Relaxed structures: K2PdC2

In K2PdC2, every K atom was replaced by Rb or Cs. Each began in the structure of K2PdC2, and the atoms and the lattice relaxed within its symmetry.

K2PdC2 (P-3m1), relaxed in PBEsol (VASP):
{"group": "P-3m1", "cell": {"a": 5.092, "c": 5.225}, "sites": [["C", "2c", 0, 0, 0.3783], ["K", "2d", "1/3", "2/3", 0.2799], ["Pd", "1a", 0, 0, 0]]}

Rb2PdC2 (P-3m1), relaxed in PBEsol (VASP):
{"group": "P-3m1", "cell": {"a": 5.339, "c": 5.233}, "sites": [["C", "2c", 0, 0, 0.3784], ["Pd", "1a", 0, 0, 0], ["Rb", "2d", "1/3", "2/3", 0.2789]]}

Cs2PdC2 (P-3m1), relaxed in PBEsol (VASP):
{"group": "P-3m1", "cell": {"a": 5.589, "c": 5.243}, "sites": [["C", "2c", 0, 0, 0.3787], ["Cs", "2d", "1/3", "2/3", 0.2728], ["Pd", "1a", 0, 0, 0]]}

Rb2PdC2 (P-3m1), held on the lattice of K2PdC2, relaxed in PBEsol (VASP):
{"group": "P-3m1", "cell": {"a": 5.092, "c": 5.225}, "sites": [["C", "2c", 0, 0, 0.3787], ["Pd", "1a", 0, 0, 0], ["Rb", "2d", "1/3", "2/3", 0.2804]]}

Rb2PdC2 (P-3m1), held on the lattice of K2PdC2, relaxed in PBE (GPAW):
{"group": "P-3m1", "cell": {"a": 5.165, "c": 5.282}, "sites": [["C", "2c", 0, 0, 0.3801], ["Pd", "1a", 0, 0, 0], ["Rb", "2d", "1/3", "2/3", 0.2809]]}
